Relaxed structures: Te2O2SeS

Biaxial strain was applied to Te2O2SeS in the (001) plane. Positive strain is tensile. Indices refer to the conventional cell of the ordered crystal (Pm). The atoms and the rest of the lattice relaxed, so that the only stress is the imposed one.

Te2O2SeS (Pm), relaxed in r2SCAN+D3(BJ) (VASP) (doubtful: two programs disagree under rev-vdW-DF2):
{"group": "Pm", "cell": {"a": 4.272, "b": 3.631, "c": 7.631, "beta": 96.2}, "sites": [["O", "1a", 0.2136, 0, 0.4974], ["O", "1b", 0.7785, 0.5, 0.4961], ["S", "1a", 0.7368, 0, 0.1541], ["Se", "1b", 0.2792, 0.5, 0.8575], ["Te", "1a", 0.933, 0, 0.6804], ["Te", "1b", 0.0589, 0.5, 0.3145]]}

Te2O2SeS (Pm), -2% biaxial strain in the (001) plane, relaxed in HSE06+D3 (VASP):
{"group": "Pm", "cell": {"a": 4.326, "b": 3.52, "c": 7.971, "beta": 97.27}, "sites": [["O", "1a", 0.2115, 0, 0.5009], ["O", "1b", 0.7804, 0.5, 0.4924], ["S", "1a", 0.7406, 0, 0.1626], ["Se", "1b", 0.2753, 0.5, 0.849], ["Te", "1a", 0.9378, 0, 0.673], ["Te", "1b", 0.0544, 0.5, 0.322]]}

Te2O2SeS (Pm), -2% biaxial strain in the (001) plane, relaxed in rev-vdW-DF2 (VASP) (doubtful: it relaxed to a cell whose proportions differ from the given one's by over 8%):
{"group": "Pm", "cell": {"a": 4.1, "b": 3.611, "c": 7.632, "beta": 95.8}, "sites": [["O", "1a", 0.2261, 0, 0.4987], ["O", "1b", 0.7662, 0.5, 0.4945], ["S", "1a", 0.7293, 0, 0.1503], ["Se", "1b", 0.2874, 0.5, 0.8621], ["Te", "1a", 0.9132, 0, 0.6811], ["Te", "1b", 0.0778, 0.5, 0.3134]]}

Te2O2SeS (Pm), -2% biaxial strain in the (001) plane, relaxed in r2SCAN+D3(BJ) (VASP):
{"group": "Pm", "cell": {"a": 4.186, "b": 3.559, "c": 7.791, "beta": 96.04}, "sites": [["O", "1a", 0.2192, 0, 0.4993], ["O", "1b", 0.7738, 0.5, 0.4939], ["S", "1a", 0.7362, 0, 0.158], ["Se", "1b", 0.2787, 0.5, 0.8543], ["Te", "1a", 0.926, 0, 0.6769], ["Te", "1b", 0.0661, 0.5, 0.3176]]}

Te2O2SeS (Pm), -1% biaxial strain in the (001) plane, relaxed in HSE06+D3 (VASP):
{"group": "Pm", "cell": {"a": 4.371, "b": 3.556, "c": 7.85, "beta": 97.12}, "sites": [["O", "1a", 0.2085, 0, 0.4995], ["O", "1b", 0.7832, 0.5, 0.4939], ["S", "1a", 0.7413, 0, 0.1597], ["Se", "1b", 0.2748, 0.5, 0.8518], ["Te", "1a", 0.9407, 0, 0.6756], ["Te", "1b", 0.0515, 0.5, 0.3195]]}

Te2O2SeS (Pm), -1% biaxial strain in the (001) plane, relaxed in rev-vdW-DF2 (VASP) (doubtful: it relaxed to a cell whose proportions differ from the given one's by over 8%):
{"group": "Pm", "cell": {"a": 4.142, "b": 3.648, "c": 7.551, "beta": 95.99}, "sites": [["O", "1a", 0.2234, 0, 0.498], ["O", "1b", 0.7682, 0.5, 0.4954], ["S", "1a", 0.7297, 0, 0.148], ["Se", "1b", 0.2878, 0.5, 0.8639], ["Te", "1a", 0.9173, 0, 0.6828], ["Te", "1b", 0.0736, 0.5, 0.3119]]}

Te2O2SeS (Pm), -1% biaxial strain in the (001) plane, relaxed in r2SCAN+D3(BJ) (VASP):
{"group": "Pm", "cell": {"a": 4.228, "b": 3.595, "c": 7.716, "beta": 96.11}, "sites": [["O", "1a", 0.2164, 0, 0.4984], ["O", "1b", 0.7762, 0.5, 0.495], ["S", "1a", 0.7366, 0, 0.1563], ["Se", "1b", 0.2788, 0.5, 0.8557], ["Te", "1a", 0.9294, 0, 0.6785], ["Te", "1b", 0.0625, 0.5, 0.3162]]}

Te2O2SeS (Pm), +1% biaxial strain in the (001) plane, relaxed in HSE06+D3 (VASP):
{"group": "Pm", "cell": {"a": 4.459, "b": 3.628, "c": 7.68, "beta": 97.13}, "sites": [["O", "1a", 0.2028, 0, 0.497], ["O", "1b", 0.7884, 0.5, 0.4966], ["S", "1a", 0.7424, 0, 0.1552], ["Se", "1b", 0.2744, 0.5, 0.8558], ["Te", "1a", 0.9472, 0, 0.6794], ["Te", "1b", 0.0448, 0.5, 0.316]]}

Te2O2SeS (Pm), +1% biaxial strain in the (001) plane, relaxed in rev-vdW-DF2 (VASP) (doubtful: it relaxed to a cell whose proportions differ from the given one's by over 8%):
{"group": "Pm", "cell": {"a": 4.226, "b": 3.722, "c": 7.403, "beta": 96.42}, "sites": [["O", "1a", 0.2181, 0, 0.4966], ["O", "1b", 0.7719, 0.5, 0.497], ["S", "1a", 0.7306, 0, 0.1433], ["Se", "1b", 0.2887, 0.5, 0.8675], ["Te", "1a", 0.9248, 0, 0.6863], ["Te", "1b", 0.066, 0.5, 0.3093]]}

Te2O2SeS (Pm), +1% biaxial strain in the (001) plane, relaxed in r2SCAN+D3(BJ) (VASP):
{"group": "Pm", "cell": {"a": 4.314, "b": 3.668, "c": 7.558, "beta": 96.33}, "sites": [["O", "1a", 0.2109, 0, 0.4965], ["O", "1b", 0.7807, 0.5, 0.4971], ["S", "1a", 0.7371, 0, 0.1521], ["Se", "1b", 0.2795, 0.5, 0.8591], ["Te", "1a", 0.9364, 0, 0.682], ["Te", "1b", 0.0554, 0.5, 0.3131]]}

Te2O2SeS (Pm), +2% biaxial strain in the (001) plane, relaxed in HSE06+D3 (VASP) (doubtful: two programs disagree under rev-vdW-DF2):
{"group": "Pm", "cell": {"a": 4.503, "b": 3.664, "c": 7.601, "beta": 97.2}, "sites": [["O", "1a", 0.2001, 0, 0.4959], ["O", "1b", 0.7907, 0.5, 0.4977], ["S", "1a", 0.7431, 0, 0.1529], ["Se", "1b", 0.2741, 0.5, 0.8578], ["Te", "1a", 0.9503, 0, 0.6812], ["Te", "1b", 0.0417, 0.5, 0.3144]]}

Te2O2SeS (Pm), +2% biaxial strain in the (001) plane, relaxed in rev-vdW-DF2 (VASP) (doubtful: two programs disagree under rev-vdW-DF2):
{"group": "Pm", "cell": {"a": 4.268, "b": 3.758, "c": 7.344, "beta": 96.75}, "sites": [["O", "1a", 0.2155, 0, 0.4962], ["O", "1b", 0.7736, 0.5, 0.4975], ["S", "1a", 0.7312, 0, 0.1411], ["Se", "1b", 0.289, 0.5, 0.8691], ["Te", "1a", 0.9286, 0, 0.6877], ["Te", "1b", 0.0622, 0.5, 0.3084]]}

Te2O2SeS (Pm), +2% biaxial strain in the (001) plane, relaxed in r2SCAN+D3(BJ) (VASP) (doubtful: two programs disagree under rev-vdW-DF2):
{"group": "Pm", "cell": {"a": 4.357, "b": 3.704, "c": 7.491, "beta": 96.52}, "sites": [["O", "1a", 0.2082, 0, 0.4958], ["O", "1b", 0.7829, 0.5, 0.498], ["S", "1a", 0.7375, 0, 0.1501], ["Se", "1b", 0.2798, 0.5, 0.8607], ["Te", "1a", 0.9398, 0, 0.6836], ["Te", "1b", 0.0519, 0.5, 0.3119]]}

Te2O2SeS (Pm), +2% biaxial strain in the (001) plane, other dimensions held, relaxed in HSE06+D3 (VASP):
{"group": "Pm", "cell": {"a": 4.503, "b": 3.664, "c": 7.754, "beta": 97.17}, "sites": [["O", "1a", 0.2006, 0, 0.4964], ["O", "1b", 0.7907, 0.5, 0.4972], ["S", "1a", 0.7453, 0, 0.1582], ["Se", "1b", 0.2712, 0.5, 0.8528], ["Te", "1a", 0.9505, 0, 0.6777], ["Te", "1b", 0.0416, 0.5, 0.3177]]}

Te2O2SeS (Pm), +2% biaxial strain in the (001) plane, other dimensions held, relaxed in rev-vdW-DF2 (VASP) (doubtful: it relaxed to a cell whose proportions differ from the given one's by over 8%):
{"group": "Pm", "cell": {"a": 4.268, "b": 3.758, "c": 7.475, "beta": 96.31}, "sites": [["O", "1a", 0.2159, 0, 0.4953], ["O", "1b", 0.7743, 0.5, 0.4983], ["S", "1a", 0.7324, 0, 0.146], ["Se", "1b", 0.2865, 0.5, 0.8649], ["Te", "1a", 0.9308, 0, 0.6849], ["Te", "1b", 0.0602, 0.5, 0.3106]]}

Te2O2SeS (Pm), +2% biaxial strain in the (001) plane, other dimensions held, relaxed in r2SCAN+D3(BJ) (VASP):
{"group": "Pm", "cell": {"a": 4.357, "b": 3.704, "c": 7.633, "beta": 96.32}, "sites": [["O", "1a", 0.2087, 0, 0.4958], ["O", "1b", 0.783, 0.5, 0.4978], ["S", "1a", 0.7397, 0, 0.1548], ["Se", "1b", 0.2767, 0.5, 0.8564], ["Te", "1a", 0.9404, 0, 0.6805], ["Te", "1b", 0.0515, 0.5, 0.3147]]}
